Relaxed structures: PdNiGe

A uniaxial stress strained PdNiGe along [110]. Positive strain is tensile. The atoms and the rest of the lattice relaxed, so that the only stress is the imposed one.

PdNiGe (P4/nmm), +0.5% uniaxial strain along [110], relaxed in r2SCAN (our DFT code):
{"group": "Cmme", "cell": {"a": 5.099, "b": 5.13, "c": 6.203}, "sites": [["Ge", "4g", 0, 0.25, 0.7561], ["Ni", "4a", 0.25, 0, 0], ["Pd", "4g", 0, 0.25, 0.3599]]}

PdNiGe (P4/nmm), +0.5% uniaxial strain along [110], relaxed in PBEsol (our DFT code):
{"group": "Cmme", "cell": {"a": 5.062, "b": 5.092, "c": 6.195}, "sites": [["Ge", "4g", 0, 0.25, 0.7544], ["Ni", "4a", 0.25, 0, 0], ["Pd", "4g", 0, 0.25, 0.3596]]}

PdNiGe (P4/nmm), +0.5% uniaxial strain along [110], relaxed in LDA (VASP):
{"group": "Cmme", "cell": {"a": 5.029, "b": 5.059, "c": 6.153}, "sites": [["Ge", "4g", 0, 0.25, 0.7546], ["Ni", "4a", 0.25, 0, 0], ["Pd", "4g", 0, 0.25, 0.3594]]}

PdNiGe (P4/nmm), +0.5% uniaxial strain along [110], relaxed in r2SCAN+rVV10 (our DFT code):
{"group": "Cmme", "cell": {"a": 5.078, "b": 5.108, "c": 6.186}, "sites": [["Ge", "4g", 0, 0.25, 0.7557], ["Ni", "4a", 0.25, 0, 0], ["Pd", "4g", 0, 0.25, 0.3598]]}

PdNiGe (P4/nmm), +0.5% uniaxial strain along [110], relaxed in HSE06 (our DFT code):
{"group": "Cmme", "cell": {"a": 5.074, "b": 5.105, "c": 6.217}, "sites": [["Ge", "4g", 0, 0.25, 0.7571], ["Ni", "4a", 0.25, 0, 0], ["Pd", "4g", 0, 0.25, 0.3618]]}

PdNiGe (P4/nmm), +1% uniaxial strain along [110], relaxed in r2SCAN (our DFT code):
{"group": "Cmme", "cell": {"a": 5.094, "b": 5.156, "c": 6.193}, "sites": [["Ge", "4g", 0, 0.25, 0.7563], ["Ni", "4a", 0.25, 0, 0], ["Pd", "4g", 0, 0.25, 0.3596]]}

PdNiGe (P4/nmm), +1% uniaxial strain along [110], relaxed in PBEsol (our DFT code):
{"group": "Cmme", "cell": {"a": 5.057, "b": 5.118, "c": 6.184}, "sites": [["Ge", "4g", 0, 0.25, 0.7545], ["Ni", "4a", 0.25, 0, 0], ["Pd", "4g", 0, 0.25, 0.3593]]}

PdNiGe (P4/nmm), +1% uniaxial strain along [110], relaxed in LDA (VASP):
{"group": "Cmme", "cell": {"a": 5.025, "b": 5.085, "c": 6.141}, "sites": [["Ge", "4g", 0, 0.25, 0.7547], ["Ni", "4a", 0.25, 0, 0], ["Pd", "4g", 0, 0.25, 0.3591]]}

PdNiGe (P4/nmm), +1% uniaxial strain along [110], relaxed in r2SCAN+rVV10 (our DFT code):
{"group": "Cmme", "cell": {"a": 5.073, "b": 5.133, "c": 6.176}, "sites": [["Ge", "4g", 0, 0.25, 0.7559], ["Ni", "4a", 0.25, 0, 0], ["Pd", "4g", 0, 0.25, 0.3596]]}

PdNiGe (P4/nmm), +1% uniaxial strain along [110], relaxed in HSE06 (our DFT code):
{"group": "Cmme", "cell": {"a": 5.07, "b": 5.13, "c": 6.206}, "sites": [["Ge", "4g", 0, 0.25, 0.7572], ["Ni", "4a", 0.25, 0, 0], ["Pd", "4g", 0, 0.25, 0.3616]]}

PdNiGe (P4/nmm), +1.5% uniaxial strain along [110], relaxed in r2SCAN (our DFT code):
{"group": "Cmme", "cell": {"a": 5.089, "b": 5.181, "c": 6.183}, "sites": [["Ge", "4g", 0, 0.25, 0.7564], ["Ni", "4a", 0.25, 0, 0], ["Pd", "4g", 0, 0.25, 0.3593]]}

PdNiGe (P4/nmm), +1.5% uniaxial strain along [110], relaxed in PBEsol (our DFT code):
{"group": "Cmme", "cell": {"a": 5.052, "b": 5.143, "c": 6.173}, "sites": [["Ge", "4g", 0, 0.25, 0.7547], ["Ni", "4a", 0.25, 0, 0], ["Pd", "4g", 0, 0.25, 0.359]]}

PdNiGe (P4/nmm), +1.5% uniaxial strain along [110], relaxed in LDA (VASP):
{"group": "Cmme", "cell": {"a": 5.02, "b": 5.11, "c": 6.131}, "sites": [["Ge", "4g", 0, 0.25, 0.7549], ["Ni", "4a", 0.25, 0, 0], ["Pd", "4g", 0, 0.25, 0.3587]]}

PdNiGe (P4/nmm), +1.5% uniaxial strain along [110], relaxed in r2SCAN+rVV10 (our DFT code):
{"group": "Cmme", "cell": {"a": 5.068, "b": 5.159, "c": 6.165}, "sites": [["Ge", "4g", 0, 0.25, 0.756], ["Ni", "4a", 0.25, 0, 0], ["Pd", "4g", 0, 0.25, 0.3593]]}

PdNiGe (P4/nmm), +1.5% uniaxial strain along [110], relaxed in HSE06 (our DFT code):
{"group": "Cmme", "cell": {"a": 5.066, "b": 5.155, "c": 6.195}, "sites": [["Ge", "4g", 0, 0.25, 0.7574], ["Ni", "4a", 0.25, 0, 0], ["Pd", "4g", 0, 0.25, 0.3614]]}

PdNiGe (P4/nmm), +1.5% uniaxial strain along [110], relaxed in rev-vdW-DF2 (CP2K):
{"group": "Cmme", "cell": {"a": 5.134, "b": 5.228, "c": 6.248}, "sites": [["Ge", "4g", 0, 0.25, 0.7551], ["Ni", "4a", 0.25, 0, 0], ["Pd", "4g", 0, 0.25, 0.3579]]}

PdNiGe (P4/nmm), +1.5% uniaxial strain along [110], other dimensions held, relaxed in r2SCAN (our DFT code):
{"group": "Cmme", "cell": {"a": 5.105, "b": 5.181, "c": 6.214}, "sites": [["Ge", "4g", 0, 0.25, 0.7565], ["Ni", "4a", 0.25, 0, 0], ["Pd", "4g", 0, 0.25, 0.3597]]}

PdNiGe (P4/nmm), +1.5% uniaxial strain along [110], other dimensions held, relaxed in PBEsol (our DFT code):
{"group": "Cmme", "cell": {"a": 5.067, "b": 5.143, "c": 6.206}, "sites": [["Ge", "4g", 0, 0.25, 0.7548], ["Ni", "4a", 0.25, 0, 0], ["Pd", "4g", 0, 0.25, 0.3594]]}

PdNiGe (P4/nmm), +1.5% uniaxial strain along [110], other dimensions held, relaxed in LDA (VASP):
{"group": "Cmme", "cell": {"a": 5.034, "b": 5.11, "c": 6.164}, "sites": [["Ge", "4g", 0, 0.25, 0.755], ["Ni", "4a", 0.25, 0, 0], ["Pd", "4g", 0, 0.25, 0.3592]]}

PdNiGe (P4/nmm), +1.5% uniaxial strain along [110], other dimensions held, relaxed in r2SCAN+rVV10 (our DFT code):
{"group": "Cmme", "cell": {"a": 5.083, "b": 5.159, "c": 6.197}, "sites": [["Ge", "4g", 0, 0.25, 0.7561], ["Ni", "4a", 0.25, 0, 0], ["Pd", "4g", 0, 0.25, 0.3597]]}

PdNiGe (P4/nmm), +1.5% uniaxial strain along [110], other dimensions held, relaxed in HSE06 (our DFT code):
{"group": "Cmme", "cell": {"a": 5.079, "b": 5.155, "c": 6.227}, "sites": [["Ge", "4g", 0, 0.25, 0.7575], ["Ni", "4a", 0.25, 0, 0], ["Pd", "4g", 0, 0.25, 0.3617]]}
